Monoclinic MnFe2F9 from first principles

The starting structure is that of FeF3 (P321), with the Fe on one of its sites replaced by Mn.

Method
VASP relaxed the atoms and the lattice in PBE+U, with PBE PAW potentials (F, Mn_pv, Fe_pv), a 520 eV cutoff, Gaussian smearing of 0.05 eV, U = 3.9 eV on Mn d, U = 5.3 eV on Fe d and 5×5×4 k-points along the computed cell's own vectors. r2SCAN was run once at that geometry, with no U, from the same starting spins. The spins are collinear and spin–orbit coupling is left out, so no moment has an orbital part. An atom's moment is the part within a sphere round it, so the atoms' moments needn't add up to the cell's. In a test, such moments on V to Ni lay typically 0.2 to 0.4 μB from measured ordered moments. In a test, a search of spin orders like the one below ended with antiparallel spins for three in four known antiferromagnets, and with parallel ones for seven in eight ferromagnets.

Computing times, on virtual CPUs of a shared Intel Xeon server
Method | k-points | Work | Runs | Total CPU time
PBE+U (VASP) | 5×5×4 | 1 cell of 12 atoms, relaxed | 22 | 8.2 h
r2SCAN (VASP) | 5×5×4 | 1 cell of 12 atoms, fixed geometry | 1 | 64 min
A total includes any relaxation, mostly from another method's geometry, and further runs for band edges, spin states, other properties or references, whose cells and meshes can differ.

The PBE+U formation energy is against the pure elements, each relaxed by the same method but with no U on Mn or Fe. It includes the fitted corrections of Wang et al. (2021) that the Materials Project uses: −0.462 eV for each F, −1.668 eV for each Mn and −2.256 eV for each Fe. In a test on known compounds, such values lay typically 0.05 eV per atom from measured enthalpies, and over 0.18 in one case of ten. It doesn't show whether the crystal is stable against other compounds.

Structure
The crystal is monoclinic, C2/m (No. 12), with a = 9.648 Å, b = 5.497 Å, c = 6.744 Å, β = 91.1°. These and the sites are of the conventional cell, and the computed one has 12 atoms.

Element | Site | Position | Spin moment in PBE+U (μB) | Spin moment in r2SCAN (μB)
F | 8j | 0.0682, 0.2557, 0.6748 | 0.05 | 0.08
F | 4i | 0.3104, 0, 0.6528 | 0.14 | 0.18
F | 4e | 1/4, 1/4, 0 | 0.14 | 0.18
F | 2a | 0, 0, 0 | 0.13 | 0.16
Mn | 2d | 0, 1/2, 1/2 | 3.90 | 3.86
Fe | 4i | 0.1636, 0, 0.8334 | 4.47 | 4.32

Results
Net spin moment of the 12-atom cell: PBE+U gives 14.00 μB, r2SCAN gives 14.00 μB
Formation energy: PBE+U gives −2.678 eV/atom
Volume: PBE+U gives 14.90 Å³ per atom

In PBE+U the state given has parallel spins, and a gap at the computed k-points. Its spins started with sizes of 5 μB on Mn and 5 μB on Fe. The crystal was first relaxed from a start with parallel spins, and two other patterns of signs were then tried at that geometry. The first state was taken further. The nearest other had antiparallel spins that cancel, and lay 19 meV per atom of Fe or Mn above it. An order that wasn't tried may lie lower. While the symmetry was kept, the lowest of these states had partly filled d levels and no gap. So it was relaxed again with no symmetry, which lets the d orbitals fill otherwise. That lowered it by 27 meV per atom, and gave the structure and values here. The orders weren't compared again. Any distortions of under 0.02 Å were then averaged out. The crystal started in the space group P321 and ended in C2/m. That change may belong to this one state at 0 K, and need not be seen in a sample.